Monoclinic Tl2PbI2Cl2 from first principles

This crystal was derived from Tl2PbI4 (C2/m) by replacing 50% of the I by Cl in an ordered pattern.

How was it computed?
We optimised the atoms and lattice with plane-wave PBEsol in our DFT code, keeping the symmetry. For comparison we relaxed it with the hybrid HSE06 (our DFT code) and the machine-learned potential SevenNet-0.

Computing times, on virtual CPUs of a shared AMD EPYC server
Method | k-points | One run
PBEsol (our DFT code) | 5×5×3 | 45 s on 1 CPU
MVS (VASP) | 5×5×3 | not given
DD-RSH-CAM (VASP) | 3×3×2 | not given
HSE06 (our DFT code) | 4×4×2 | 88 s on 2 CPUs
SevenNet-0 | n/a | under 1 s on 1 CPU
One run is the wall time to compute the 7-atom cell from scratch, at fixed geometry with those k-points, plus any analysis of its bands, orbitals and charges, which differs between methods. One run of DD-RSH-CAM (VASP) leaves out the run for its permittivity. Semilocal runs correct the energies, forces and stresses of HSE06 (our DFT code) for a coarse k-mesh, and a single run's time leaves them out.

Spin-orbit coupling is left out of the properties listed below, though the crystal holds I, Pb and Tl. The formation energy's elemental references include the I2 molecule. The HSE06 k-mesh is coarse, which can put its gap about 0.05 eV off.

Where are the atoms?
{"space_group": "Cm (No. 8)", "abc_angstrom": [15.612, 4.45, 8.664], "angles": [90, 117.6, 90], "sites": [["I", "2a", 0.0962, 0, 0.3805], ["Cl", "2a", 0.8743, 0, 0.603], ["I", "2a", 0.3694, 0, 0.9929], ["Cl", "2a", 0.6419, 0, 0.015], ["Tl", "2a", 0.2986, 0, 0.3351], ["Tl", "2a", 0.7075, 0, 0.7], ["Pb", "2a", 0.0122, 0, 0.9734]]}

What does the calculation predict?
Method | Band gap (eV) | Formation energy (eV/atom) | Volume per atom (Å³) | Bulk modulus (GPa)
PBEsol | 2.08 | −0.890 | 38.10 | n/a
HSE06 | 3.23 | −0.953 | 42.13 | n/a
SevenNet-0 | n/a | −0.976 | 42.45 | 7

In PBEsol the gap is indirect; the valence edge is mainly I p. PBEsol in the program VASP has no result, as it relaxes the crystal to another structure. Local-orbital LDA in the program CP2K has no result, as its relaxation didn't settle in 14 steps.

What is known of its stability?
At 0 K, PBEsol finds almost no stiffness against one strain, though PBEsol in the program GPAW finds no imaginary vibration at the zone centre. Its PBEsol energy of mixing from Tl2PbI4 and Tl2PbCl4 in the C2/m structure is +13 meV/atom.